Relaxed structures: SnSSe

Sheets with different numbers of (001) layers were taken from layered SnSSe, stacked as in the bulk. Indices refer to the conventional cell of the ordered crystal (Pm). On the hexagonal axes of the simpler crystal in which S and Se aren't told apart, (001) is of the type {0001}. Each sheet stands free in vacuum, and its atoms and in-plane lattice relaxed.

SnSSe (Pm), relaxed in PBE+D3(BJ) (GPAW):
{"group": "Pm", "cell": {"a": 6.486, "b": 3.751, "c": 11.824, "beta": 90.06}, "sites": [["S", "1a", 0.1662, 0, 0.3691], ["S", "1a", 0.1674, 0, 0.8803], ["S", "1a", 0.8328, 0, 0.1256], ["S", "1b", 0.6666, 0.5, 0.3693], ["Se", "1a", 0.8345, 0, 0.6288], ["Se", "1b", 0.3325, 0.5, 0.629], ["Se", "1b", 0.3339, 0.5, 0.1399], ["Se", "1b", 0.6662, 0.5, 0.8661], ["Sn", "1a", 0.5, 0, 0.493], ["Sn", "1a", 0.5, 0, 0.0033], ["Sn", "1b", 0.0001, 0.5, 0.0033], ["Sn", "1b", 0.9998, 0.5, 0.4922]]}

A sheet of SnSSe (Pm), 1 layer, relaxed in PBE+D3(BJ) (GPAW):
6
Lattice="6.4637 0 0 0 3.7416 0 0 0 16.244" pbc="T T F"
Se 4.306 1.871 6.492
S 1.086 0 6.671
Sn 3.233 0 8.123
Sn 0.001 1.871 8.123
S 5.38 0 9.575
Se 2.159 1.871 9.754

A sheet of SnSSe (Pm), 2 layers, relaxed in PBE+D3(BJ) (GPAW):
12
Lattice="6.4785 0 0 0 3.7459 0 0 0 22.0363" pbc="T T F"
Se 4.316 1.873 6.488
S 1.082 0 6.668
Sn 3.238 0 8.113
Sn 6.476 1.873 8.12
S 5.388 0 9.568
Se 2.163 1.873 9.738
S 1.068 0 12.471
S 4.324 1.873 12.464
Sn 3.237 0 13.918
Sn 6.474 1.873 13.936
Se 5.389 0 15.548
Se 2.162 1.873 15.54
